Crystal record: Pd5Pb3 (Pbam)

Pd5Pb3 was derived from Pd5In3 (Pbam) by replacing In by Pb.

Method
Structure relaxed by PBE in the program VASP. Relaxed separately: the machine-learned potential PET-OMat-S.

Computing times, on virtual CPUs of a shared server
Method | k-points | One run
PBE (VASP) | 5×3×7 | 3.3 min on 6 CPUs
PET-OMat-S | n/a | under 1 s on 1 CPU
One run is the wall time to compute the 16-atom cell from scratch, at fixed geometry with those k-points, plus any analysis of its bands, orbitals and charges, which differs between methods.

An atom moved by 1.1 Å as the cell relaxed, so its bonds may not be those that it was built with. A machine-learned potential finds that this structure, once disturbed, distorts and gains at least 9 meV per atom. The density of states is a broadened average over interpolated bands, and can be 20% or more from the value at the Fermi level itself.

Structure
{"space_group": "Pbam (No. 55)", "abc_angstrom": [5.841, 11.168, 4.804], "angles": [90, 90, 90], "sites": [["Pd", "4h", 0.1969, 0.0837, 0.5], ["Pd", "4g", 0.2537, 0.2285, 0], ["Pd", "2c", 0, 0.5, 0], ["Pb", "4h", 0.1474, 0.3432, 0.5], ["Pb", "2a", 0, 0, 0]]}

Properties
Formation energy (eV/atom): PBE gives −0.193, PET-OMat-S gives −0.210
Volume per atom (Å³): PBE gives 19.59, PET-OMat-S gives 19.52
Bulk modulus (GPa): PET-OMat-S gives 73
Density of states within 0.4 eV of E_F (states/eV per atom): PBE gives 0.48

It has no band gap in PBE, and the states at the Fermi level are mainly Pd d.

Stability
At 0 K, PET-OMat-S finds a vibration that is very soft or unstable.